Relaxed structures: WMo2AlN4

One point defect at a time was put into WMo2AlN4: N vacancy (next to 1 Mo and 3 W); Mo vacancy (site 1 of 2); H interstitial. The perfect cell has 32 atoms. Its lattice was held, and the atoms relaxed.

WMo2AlN4 (P3m1), relaxed in r2SCAN:
{"group": "P3m1", "cell": {"a": 2.971, "c": 11.941}, "sites": [["Al", "1b", "1/3", "2/3", 0.8134], ["Mo", "1b", "1/3", "2/3", 0.3255], ["Mo", "1c", "2/3", "1/3", 0.0691], ["N", "1b", "1/3", "2/3", 0.4885], ["N", "1b", "1/3", "2/3", 0.9707], ["N", "1c", "2/3", "1/3", 0.2333], ["N", "1c", "2/3", "1/3", 0.7604], ["W", "1c", "2/3", "1/3", 0.5892]]}

WMo2AlN4 (P3m1), relaxed in PBEsol:
{"group": "P3m1", "cell": {"a": 2.958, "c": 11.915}, "sites": [["Al", "1b", "1/3", "2/3", 0.8137], ["Mo", "1b", "1/3", "2/3", 0.3258], ["Mo", "1c", "2/3", "1/3", 0.0696], ["N", "1b", "1/3", "2/3", 0.4889], ["N", "1b", "1/3", "2/3", 0.9716], ["N", "1c", "2/3", "1/3", 0.2339], ["N", "1c", "2/3", "1/3", 0.7584], ["W", "1c", "2/3", "1/3", 0.5881]]}

A neutral N vacancy (next to 1 Mo and 3 W) in WMo2AlN4 (P3m1), 32-atom cell, relaxed in r2SCAN:
{"group": "P3m1", "cell": {"a": 5.942, "c": 11.941}, "sites": [["Al", "1a", 0, 0, 0.1879], ["Al", "3d", 0.5009, 0.0019, 0.1868], ["Mo", "1a", 0, 0, 0.6916], ["Mo", "1c", "2/3", "1/3", 0.9309], ["Mo", "3d", 0.1642, 0.3285, 0.9292], ["Mo", "3d", 0.5023, 0.0046, 0.6684], ["N", "1a", 0, 0, 0.0309], ["N", "1c", "2/3", "1/3", 0.2417], ["N", "1c", "2/3", "1/3", 0.767], ["N", "3d", 0.0024, 0.5012, 0.027], ["N", "3d", 0.0191, 0.5095, 0.5043], ["N", "3d", 0.1669, 0.3338, 0.2429], ["N", "3d", 0.1753, 0.3506, 0.7665], ["W", "1c", "2/3", "1/3", 0.4241], ["W", "3d", 0.16, 0.3201, 0.4133]]}

A neutral N vacancy (next to 1 Mo and 3 W) in WMo2AlN4 (P3m1), 32-atom cell, relaxed in PBEsol:
{"group": "P3m1", "cell": {"a": 5.915, "c": 11.915}, "sites": [["Al", "1a", 0, 0, 0.187], ["Al", "3d", 0.5009, 0.0017, 0.1867], ["Mo", "1a", 0, 0, 0.6885], ["Mo", "1c", "2/3", "1/3", 0.9298], ["Mo", "3d", 0.165, 0.3299, 0.9284], ["Mo", "3d", 0.5019, 0.0038, 0.6685], ["N", "1a", 0, 0, 0.0294], ["N", "1c", "2/3", "1/3", 0.2447], ["N", "1c", "2/3", "1/3", 0.7655], ["N", "3d", 0.0025, 0.5013, 0.0265], ["N", "3d", 0.019, 0.5095, 0.505], ["N", "3d", 0.1667, 0.3334, 0.2451], ["N", "3d", 0.1748, 0.3495, 0.7653], ["W", "1c", "2/3", "1/3", 0.4238], ["W", "3d", 0.1595, 0.319, 0.4144]]}

A neutral Mo vacancy (site 1 of 2) in WMo2AlN4 (P3m1), 32-atom cell, relaxed in r2SCAN:
{"group": "P3m1", "cell": {"a": 5.942, "c": 11.941}, "sites": [["Al", "1a", 0, 0, 0.1794], ["Al", "3d", 0.5008, 0.0016, 0.1872], ["Mo", "1c", "2/3", "1/3", 0.9227], ["Mo", "3d", 0.0289, 0.5145, 0.6846], ["Mo", "3d", 0.1729, 0.3459, 0.9291], ["N", "1a", 0, 0, 0.0227], ["N", "1a", 0, 0, 0.475], ["N", "1c", "2/3", "1/3", 0.2415], ["N", "1c", "2/3", "1/3", 0.7538], ["N", "3d", 0.1605, 0.321, 0.7665], ["N", "3d", 0.1646, 0.3291, 0.2416], ["N", "3d", 0.5033, 0.0067, 0.0295], ["N", "3d", 0.5045, 0.009, 0.5216], ["W", "1c", "2/3", "1/3", 0.412], ["W", "3d", 0.1767, 0.3534, 0.4128]]}

A neutral Mo vacancy (site 1 of 2) in WMo2AlN4 (P3m1), 32-atom cell, relaxed in PBEsol:
{"group": "P3m1", "cell": {"a": 5.915, "c": 11.915}, "sites": [["Al", "1a", 0, 0, 0.1802], ["Al", "3d", 0.5006, 0.0013, 0.1865], ["Mo", "1c", "2/3", "1/3", 0.9234], ["Mo", "3d", 0.0242, 0.5121, 0.6838], ["Mo", "3d", 0.1713, 0.3426, 0.9283], ["N", "1a", 0, 0, 0.0234], ["N", "1a", 0, 0, 0.4774], ["N", "1c", "2/3", "1/3", 0.2423], ["N", "1c", "2/3", "1/3", 0.7554], ["N", "3d", 0.1621, 0.3242, 0.7657], ["N", "3d", 0.1648, 0.3295, 0.2435], ["N", "3d", 0.5035, 0.007, 0.0281], ["N", "3d", 0.506, 0.0121, 0.5206], ["W", "1c", "2/3", "1/3", 0.412], ["W", "3d", 0.1766, 0.3532, 0.414]]}

A neutral H interstitial in WMo2AlN4 (P3m1), 32-atom cell, relaxed in r2SCAN:
{"group": "P3m1", "cell": {"a": 5.942, "c": 11.941}, "sites": [["Al", "1a", 0, 0, 0.1842], ["Al", "3d", 0.5005, 0.0011, 0.1847], ["H", "1b", "1/3", "2/3", 0.3608], ["Mo", "1a", 0, 0, 0.6786], ["Mo", "1c", "2/3", "1/3", 0.9288], ["Mo", "3d", 0.0022, 0.5011, 0.6736], ["Mo", "3d", 0.1663, 0.3327, 0.9302], ["N", "1a", 0, 0, 0.0277], ["N", "1a", 0, 0, 0.514], ["N", "1c", "2/3", "1/3", 0.2392], ["N", "1c", "2/3", "1/3", 0.765], ["N", "3d", 0.0052, 0.5026, 0.5099], ["N", "3d", 0.1659, 0.3318, 0.2366], ["N", "3d", 0.1674, 0.3348, 0.7671], ["N", "3d", 0.5005, 0.001, 0.0274], ["W", "1c", "2/3", "1/3", 0.4112], ["W", "3d", 0.1613, 0.3227, 0.4096]]}

A neutral H interstitial in WMo2AlN4 (P3m1), 32-atom cell, relaxed in PBEsol:
{"group": "P3m1", "cell": {"a": 5.915, "c": 11.915}, "sites": [["Al", "1a", 0, 0, 0.1836], ["Al", "3d", 0.5006, 0.0012, 0.1845], ["H", "1b", "1/3", "2/3", 0.3569], ["Mo", "1a", 0, 0, 0.678], ["Mo", "1c", "2/3", "1/3", 0.9287], ["Mo", "3d", 0.0017, 0.5009, 0.6738], ["Mo", "3d", 0.1667, 0.3334, 0.9297], ["N", "1a", 0, 0, 0.0267], ["N", "1a", 0, 0, 0.5137], ["N", "1c", "2/3", "1/3", 0.2413], ["N", "1c", "2/3", "1/3", 0.7647], ["N", "3d", 0.0062, 0.5031, 0.51], ["N", "3d", 0.1659, 0.3317, 0.2385], ["N", "3d", 0.1673, 0.3346, 0.7664], ["N", "3d", 0.5006, 0.0012, 0.0269], ["W", "1c", "2/3", "1/3", 0.4124], ["W", "3d", 0.1621, 0.3243, 0.4105]]}
